Relaxed structures: Mg3CdZn2S6

One point defect at a time was put into Mg3CdZn2S6: Mg vacancy (site 2 of 3); Zn-on-Mg antisite (site 3 of 3); Cd-on-Zn antisite (site 2 of 2). The perfect cell has 36 atoms. Its lattice was held, and the atoms relaxed.

Mg3CdZn2S6 (Cm), relaxed in r2SCAN:
{"group": "Cm", "cell": {"a": 13.123, "b": 3.954, "c": 11.247, "beta": 115.17}, "sites": [["Cd", "2a", 0.4999, 0.5, 0.5015], ["Mg", "2a", 0.0016, 0, 0.0001], ["Mg", "2a", 0.1686, 0.5, 0.3274], ["Mg", "2a", 0.3321, 0, 0.6725], ["S", "2a", 0.0042, 0.5, 0.8754], ["S", "2a", 0.1693, 0, 0.7253], ["S", "2a", 0.1732, 0, 0.2039], ["S", "2a", 0.3249, 0.5, 0.544], ["S", "2a", 0.3312, 0.5, 0.0417], ["S", "2a", 0.495, 0, 0.3576], ["Zn", "2a", 0.1684, 0.5, 0.8414], ["Zn", "2a", 0.3316, 0, 0.159]]}

Mg3CdZn2S6 (Cm), relaxed in PBEsol:
{"group": "Cm", "cell": {"a": 13.069, "b": 3.935, "c": 11.193, "beta": 115.19}, "sites": [["Cd", "2a", 0.0001, 0, 0.5015], ["Mg", "2a", 0.0012, 0, 0.0002], ["Mg", "2a", 0.1685, 0.5, 0.3276], ["Mg", "2a", 0.3321, 0, 0.6725], ["S", "2a", 0.0049, 0.5, 0.8753], ["S", "2a", 0.1686, 0, 0.7251], ["S", "2a", 0.1737, 0, 0.2038], ["S", "2a", 0.326, 0.5, 0.5438], ["S", "2a", 0.3305, 0.5, 0.0419], ["S", "2a", 0.4945, 0, 0.3582], ["Zn", "2a", 0.1684, 0.5, 0.841], ["Zn", "2a", 0.3316, 0, 0.1591]]}

Mg3CdZn2S6 (Cm), relaxed in r2SCAN+D3(BJ)-ATM:
{"group": "Cm", "cell": {"a": 13.07, "b": 3.937, "c": 11.204, "beta": 115.17}, "sites": [["Cd", "2a", 0.4999, 0.5, 0.5016], ["Mg", "2a", 0.0015, 0, 0.0002], ["Mg", "2a", 0.1686, 0.5, 0.3274], ["Mg", "2a", 0.3321, 0, 0.6726], ["S", "2a", 0.0042, 0.5, 0.8754], ["S", "2a", 0.1693, 0, 0.7254], ["S", "2a", 0.1733, 0, 0.2039], ["S", "2a", 0.3248, 0.5, 0.544], ["S", "2a", 0.3312, 0.5, 0.0417], ["S", "2a", 0.495, 0, 0.3575], ["Zn", "2a", 0.1684, 0.5, 0.8413], ["Zn", "2a", 0.3316, 0, 0.1589]]}

A neutral Mg vacancy (site 2 of 3) in Mg3CdZn2S6 (Cm), 36-atom cell, spin-polarized, relaxed in r2SCAN:
35
Lattice="-6.5614 -5.9304 0.0037 -6.5614 5.9304 0.0037 4.7777 0 -10.182" pbc="T T T"
S -2.424 -3.948 -8.927
S -2.429 0 -8.9
S -2.424 3.948 -8.927
Zn -4.731 -3.954 -8.55
Zn -4.752 0 -8.556
Zn -4.731 3.954 -8.55
S -5.317 -1.983 -7.379
S 1.272 0 -7.365
S -5.317 1.983 -7.379
Mg -7.71 -1.961 -6.824
Mg -1.134 0 -6.839
Mg -7.71 1.961 -6.824
S -1.703 -1.972 -5.551
S -1.703 1.972 -5.551
S -8.167 0 -5.507
Cd -4.208 -1.947 -5.073
Cd -10.615 0 -5.07
Cd -4.208 1.947 -5.073
S -4.796 -3.963 -3.639
S -4.868 0 -3.606
S -4.796 3.963 -3.639
Mg -0.658 -2.006 -3.368
Mg -0.658 2.006 -3.368
S -7.873 -1.991 -2.053
S -1.324 0 -2.113
S -7.873 1.991 -2.053
Zn -10.139 -1.951 -1.632
Zn -3.619 0 -1.636
Zn -10.139 1.951 -1.632
S -4.119 -1.978 -0.42
S -10.721 0 -0.415
S -4.119 1.978 -0.42
Mg -6.564 -1.949 -0.014
Mg -0.037 0 -0.025
Mg -6.564 1.949 -0.014

A neutral Mg vacancy (site 2 of 3) in Mg3CdZn2S6 (Cm), 36-atom cell, spin-polarized, relaxed in PBEsol:
35
Lattice="-6.5345 -5.9028 0.0039 -6.5345 5.9028 0.0039 4.7584 0 -10.1309" pbc="T T T"
S -2.42 -3.925 -8.881
S -2.426 0 -8.857
S -2.42 3.925 -8.881
Zn -4.712 -3.93 -8.506
Zn -4.732 0 -8.507
Zn -4.712 3.93 -8.506
S -5.291 -1.972 -7.329
S 1.28 0 -7.327
S -5.291 1.972 -7.329
Mg -7.689 -1.94 -6.774
Mg -1.13 0 -6.804
Mg -7.689 1.94 -6.774
S -1.717 -1.962 -5.517
S -1.717 1.962 -5.517
S -8.132 0 -5.416
Cd -4.196 -1.919 -5.029
Cd -10.572 0 -5.046
Cd -4.196 1.919 -5.029
S -4.768 -3.944 -3.624
S -4.893 0 -3.578
S -4.768 3.944 -3.624
Mg -7.199 -3.884 -3.335
Mg -7.199 3.884 -3.335
S -7.828 -1.91 -2.088
S -1.322 0 -2.105
S -7.828 1.91 -2.088
Zn -10.07 -1.941 -1.63
Zn -3.605 0 -1.65
Zn -10.07 1.941 -1.63
S -4.086 -1.972 -0.426
S -10.662 0 -0.413
S -4.086 1.972 -0.426
Mg -6.541 -1.938 -0.042
Mg -0.033 0 -0.028
Mg -6.541 1.938 -0.042

A neutral Mg vacancy (site 2 of 3) in Mg3CdZn2S6 (Cm), 36-atom cell, spin-polarized, relaxed in r2SCAN+D3(BJ)-ATM:
35
Lattice="-6.5349 -5.9059 0.0038 -6.5349 5.9059 0.0038 4.7585 0 -10.1437" pbc="T T T"
S -2.411 -3.931 -8.895
S -2.415 0 -8.867
S -2.411 3.931 -8.895
Zn -4.709 -3.936 -8.517
Zn -4.732 0 -8.523
Zn -4.709 3.936 -8.517
S -5.298 -1.975 -7.349
S 1.271 0 -7.334
S -5.298 1.975 -7.349
Mg -7.682 -1.948 -6.794
Mg -1.128 0 -6.812
Mg -7.682 1.948 -6.794
S -1.705 -1.963 -5.529
S -8.113 0 -5.457
S -1.705 1.963 -5.529
Cd -10.56 0 -5.051
Cd -4.201 -1.93 -5.048
Cd -4.201 1.93 -5.048
S -4.777 -3.948 -3.625
S -4.892 0 -3.579
S -4.777 3.948 -3.625
Mg -0.659 -2.004 -3.355
Mg -0.659 2.004 -3.355
S -7.829 -1.954 -2.062
S -1.326 0 -2.112
S -7.829 1.954 -2.062
Zn -10.088 -1.938 -1.629
Zn -3.613 0 -1.632
Zn -10.088 1.938 -1.629
S -4.096 -1.975 -0.421
S -10.677 0 -0.412
S -4.096 1.975 -0.421
Mg -6.533 -1.941 -0.021
Mg -0.039 0 -0.032
Mg -6.533 1.941 -0.021

A neutral Zn-on-Mg antisite (site 3 of 3) in Mg3CdZn2S6 (Cm), 36-atom cell, relaxed in r2SCAN:
36
Lattice="-6.5614 -5.9304 0.0037 -6.5614 5.9304 0.0037 4.7777 0 -10.182" pbc="T T T"
Mg -1.809 -1.977 -10.156
Mg 4.764 0 -10.18
Mg -1.809 1.977 -10.156
S -2.458 -3.963 -8.899
S -2.458 3.963 -8.899
S -2.398 0 -8.843
Zn 1.781 -1.968 -8.557
Zn 1.781 1.968 -8.557
Zn -4.732 0 -8.544
S -5.322 -1.976 -7.376
S 1.16 0 -7.371
S -5.322 1.976 -7.376
Zn -1.144 0 -6.852
Mg -1.151 -3.939 -6.844
Mg -1.151 3.939 -6.844
S -1.638 -1.91 -5.581
S -1.638 1.91 -5.581
S -8.241 0 -5.537
Cd -4.136 -1.962 -5.114
Cd 2.372 0 -5.119
Cd -4.136 1.962 -5.114
S -4.773 -3.943 -3.647
S -4.787 0 -3.64
S -4.773 3.943 -3.647
Mg -0.637 -1.967 -3.352
Mg -0.637 1.967 -3.352
Mg -7.212 0 -3.332
S -7.851 -1.984 -2.071
S -1.293 0 -2.076
S -7.851 1.984 -2.071
Zn -10.147 -1.978 -1.615
Zn -3.59 0 -1.618
Zn -10.147 1.978 -1.615
S -4.155 -1.978 -0.424
S -10.692 0 -0.41
S -4.155 1.978 -0.424

A neutral Zn-on-Mg antisite (site 3 of 3) in Mg3CdZn2S6 (Cm), 36-atom cell, relaxed in PBEsol:
36
Lattice="-6.5345 -5.9028 0.0039 -6.5345 5.9028 0.0039 4.7584 0 -10.1309" pbc="T T T"
Mg -1.798 -1.968 -10.103
Mg 4.753 0 -10.129
Mg -1.798 1.968 -10.103
S -2.459 -3.947 -8.852
S -2.459 3.947 -8.852
S -2.391 0 -8.789
Zn 1.769 -1.957 -8.509
Zn -4.71 0 -8.496
Zn 1.769 1.957 -8.509
S -5.292 -1.967 -7.335
S 1.152 0 -7.328
S -5.292 1.967 -7.335
Mg -1.147 -3.919 -6.808
Zn -1.141 0 -6.818
Mg -1.147 3.919 -6.808
S -1.643 -1.892 -5.557
S -1.643 1.892 -5.557
S -8.223 0 -5.508
Cd -4.119 -1.953 -5.088
Cd 2.359 0 -5.094
Cd -4.119 1.953 -5.088
S -4.742 -3.924 -3.636
S -4.756 0 -3.628
S -4.742 3.924 -3.636
Mg -0.632 -1.957 -3.341
Mg -7.18 0 -3.317
Mg -0.632 1.957 -3.341
S -7.824 -1.976 -2.059
S -1.293 0 -2.064
S -7.824 1.976 -2.059
Zn -10.104 -1.969 -1.608
Zn -3.576 0 -1.61
Zn -10.104 1.969 -1.608
S -4.129 -1.968 -0.424
S -10.634 0 -0.409
S -4.129 1.968 -0.424

A neutral Zn-on-Mg antisite (site 3 of 3) in Mg3CdZn2S6 (Cm), 36-atom cell, relaxed in r2SCAN+D3(BJ)-ATM:
36
Lattice="-6.5349 -5.9059 0.0038 -6.5349 5.9059 0.0038 4.7585 0 -10.1437" pbc="T T T"
Mg -1.801 -1.969 -10.119
Mg 4.747 0 -10.142
Mg -1.801 1.969 -10.119
S -2.447 -3.947 -8.866
S -2.447 3.947 -8.866
S -2.388 0 -8.81
Zn 1.774 -1.96 -8.524
Zn -4.712 0 -8.512
Zn 1.774 1.96 -8.524
S -5.301 -1.968 -7.348
S 1.156 0 -7.345
S -5.301 1.968 -7.348
Mg -1.146 -3.923 -6.818
Zn -1.139 0 -6.828
Mg -1.146 3.923 -6.818
S -1.629 -1.903 -5.56
S -1.629 1.903 -5.56
S -8.207 0 -5.516
Cd -4.119 -1.954 -5.096
Cd 2.362 0 -5.102
Cd -4.119 1.954 -5.096
S -4.754 -3.927 -3.633
S -4.768 0 -3.625
S -4.754 3.927 -3.633
Mg -0.635 -1.959 -3.34
Mg -7.184 0 -3.318
Mg -0.635 1.959 -3.34
S -7.819 -1.976 -2.062
S -1.288 0 -2.068
S -7.819 1.976 -2.062
Zn -10.107 -1.97 -1.608
Zn -3.577 0 -1.61
Zn -10.107 1.97 -1.608
S -4.139 -1.969 -0.422
S -10.649 0 -0.408
S -4.139 1.969 -0.422

A neutral Cd-on-Zn antisite (site 2 of 2) in Mg3CdZn2S6 (Cm), 36-atom cell, relaxed in r2SCAN:
36
Lattice="-6.5614 -5.9304 0.0037 -6.5614 5.9304 0.0037 4.7777 0 -10.182" pbc="T T T"
Mg -1.845 -2 -10.161
Mg -8.333 0 -10.153
Mg -1.845 2 -10.161
S -2.463 -3.97 -8.893
S -2.433 0 -8.909
S -2.463 3.97 -8.893
Zn -4.742 0 -8.552
Zn 1.794 -1.994 -8.532
Zn 1.794 1.994 -8.532
S -5.325 -1.963 -7.372
S 1.223 0 -7.392
S -5.325 1.963 -7.372
Mg -7.711 -1.971 -6.842
Mg -1.151 0 -6.845
Mg -7.711 1.971 -6.842
S -8.264 0 -5.55
S -1.641 -1.979 -5.539
S -1.641 1.979 -5.539
Cd -4.137 -1.993 -5.133
Cd 2.37 0 -5.12
Cd -4.137 1.993 -5.133
S -4.869 0 -3.781
S -4.749 -3.944 -3.647
S -4.749 3.944 -3.647
Mg -7.255 0 -3.353
Mg -7.16 -3.928 -3.345
Mg -7.16 3.928 -3.345
S -7.857 -1.977 -2.074
S -1.133 0 -2.108
S -7.857 1.977 -2.074
Zn -10.145 -1.943 -1.612
Cd -3.596 0 -1.609
Zn -10.145 1.943 -1.612
S -10.689 0 -0.403
S -4.2 -2.109 -0.346
S -4.2 2.109 -0.346

A neutral Cd-on-Zn antisite (site 2 of 2) in Mg3CdZn2S6 (Cm), 36-atom cell, relaxed in PBEsol:
36
Lattice="-6.5345 -5.9028 0.0039 -6.5345 5.9028 0.0039 4.7584 0 -10.1309" pbc="T T T"
Mg -1.832 -1.99 -10.111
Mg -8.295 0 -10.102
Mg -1.832 1.99 -10.111
S -2.431 0 -8.863
S -2.46 -3.952 -8.847
S -2.46 3.952 -8.847
Zn 1.786 -1.982 -8.486
Zn -4.723 0 -8.506
Zn 1.786 1.982 -8.486
S 1.227 0 -7.35
S -5.294 -1.955 -7.334
S -5.294 1.955 -7.334
Mg -7.678 -1.962 -6.807
Mg -1.147 0 -6.809
Mg -7.678 1.962 -6.807
S -1.651 -1.971 -5.509
S -8.242 0 -5.521
S -1.651 1.971 -5.509
Cd -4.124 -1.985 -5.106
Cd 2.36 0 -5.093
Cd -4.124 1.985 -5.106
S -4.838 0 -3.766
S -4.722 -3.927 -3.635
S -4.722 3.927 -3.635
Mg -7.13 -3.91 -3.33
Mg -7.222 0 -3.336
Mg -7.13 3.91 -3.33
S -7.832 -1.968 -2.062
S -1.14 0 -2.095
S -7.832 1.968 -2.062
Zn -10.104 -1.935 -1.606
Cd -3.584 0 -1.604
Zn -10.104 1.935 -1.606
S -10.636 0 -0.404
S -4.171 -2.096 -0.347
S -4.171 2.096 -0.347

A neutral Cd-on-Zn antisite (site 2 of 2) in Mg3CdZn2S6 (Cm), 36-atom cell, relaxed in r2SCAN+D3(BJ)-ATM:
36
Lattice="-6.5349 -5.9059 0.0038 -6.5349 5.9059 0.0038 4.7585 0 -10.1437" pbc="T T T"
Mg -1.837 -1.992 -10.123
Mg -8.299 0 -10.115
Mg -1.837 1.992 -10.123
S -2.453 -3.954 -8.859
S -2.422 0 -8.876
S -2.453 3.954 -8.859
Zn 1.786 -1.985 -8.499
Zn -4.722 0 -8.519
Zn 1.786 1.985 -8.499
S 1.217 0 -7.366
S -5.303 -1.955 -7.344
S -5.303 1.955 -7.344
Mg -7.679 -1.962 -6.817
Mg -1.147 0 -6.821
Mg -7.679 1.962 -6.817
S -1.632 -1.971 -5.518
S -8.231 0 -5.53
S -1.632 1.971 -5.518
Cd -4.118 -1.986 -5.115
Cd 2.357 0 -5.102
Cd -4.118 1.986 -5.115
S -4.851 0 -3.767
S -4.73 -3.927 -3.633
S -4.73 3.927 -3.633
Mg -7.131 -3.911 -3.332
Mg -7.226 0 -3.341
Mg -7.131 3.911 -3.332
S -7.825 -1.969 -2.066
S -1.128 0 -2.1
S -7.825 1.969 -2.066
Zn -10.105 -1.934 -1.605
Cd -3.583 0 -1.602
Zn -10.105 1.934 -1.605
S -10.647 0 -0.401
S -4.184 -2.101 -0.344
S -4.184 2.101 -0.344
